Relaxed structures: WMo2

In WMo2, every Mo atom was replaced by Ti, Co or Ta. Each began in the structure of WMo2, and the atoms and the lattice relaxed within its symmetry.

WCo2 (I4/mmm), spin-polarized, unstable to distortion according to a learned potential, relaxed in PBEsol (VASP) (doubtful):
{"group": "I4/mmm", "cell": {"a": 3.031, "c": 7.803}, "sites": [["Co", "4e", 0, 0, 0.3363], ["W", "2a", 0, 0, 0]]}

WTa2 (I4/mmm), relaxed in PBEsol (VASP):
{"group": "I4/mmm", "cell": {"a": 3.225, "c": 9.771}, "sites": [["Ta", "4e", 0, 0, 0.3389], ["W", "2a", 0, 0, 0]]}

WTa2 (I4/mmm), held on the lattice of WMo2, relaxed in PBEsol (VASP):
{"group": "I4/mmm", "cell": {"a": 3.138, "c": 9.423}, "sites": [["Ta", "4e", 0, 0, 0.3373], ["W", "2a", 0, 0, 0]]}
